Crystal record: PbSi9 (R3m)

This crystal was derived from SnSi9 (R3m; itself made from Si by substitution) by replacing Sn by Pb.

How was it computed?
PBE: plane-wave DFT, gave the structure
PET-OMat-S: machine-learned potential, relaxed for itself

Computing times, on virtual CPUs of a shared Intel Xeon (Granite Rapids) server
Method | k-points | One run
PBE | 9×9×9 | 2.5 min on 1 CPU
r2SCAN+rVV10 | 9×9×9 | 1.9 min on 1 CPU
PET-OMat-S | n/a | under 1 s on 1 CPU
One run is the wall time to compute the 10-atom cell from scratch, at fixed geometry with those k-points, plus any analysis of its bands, orbitals and charges, which differs between methods.

The density of states is a broadened average over interpolated bands, and can be 20% or more from the value at the Fermi level itself.

What does the calculation predict?
Property | Method and value
Formation energy (eV/atom) | PBE gives 0.155, PET-OMat-S gives 0.157
Volume per atom (Å³) | PBE gives 22.09, PET-OMat-S gives 22.10
Bulk modulus (GPa) | PET-OMat-S gives 73
Density of states at E_F (states/eV per atom) | PBE gives 0.12

It has no band gap in PBE, and the states at the Fermi level are mainly Si p and Si s.

What is known of its stability?
At 0 K, PET-OMat-S finds no imaginary vibration at the zone centre. In PBE it is unstable against its elements.

Where are the atoms?
data_PbSi9
_symmetry_space_group_name_H-M 'R3m'
_symmetry_Int_Tables_number 160
_cell_length_a 3.951
_cell_length_b 3.951
_cell_length_c 49.023
_cell_angle_alpha 90
_cell_angle_beta 90
_cell_angle_gamma 120
loop_
_atom_site_label
_atom_site_fract_x
_atom_site_fract_y
_atom_site_fract_z
Si1 0 0 0.0483
Si2 0 0 0.6997
Si3 0 0 0.4454
Si4 0 0 0.0967
Si5 0 0 0.4933
Si6 0 0 0.2545
Si7 0 0 0.9062
Si8 0 0 0.6514
Si9 0 0 0.3029
Pb1 0 0 0.8514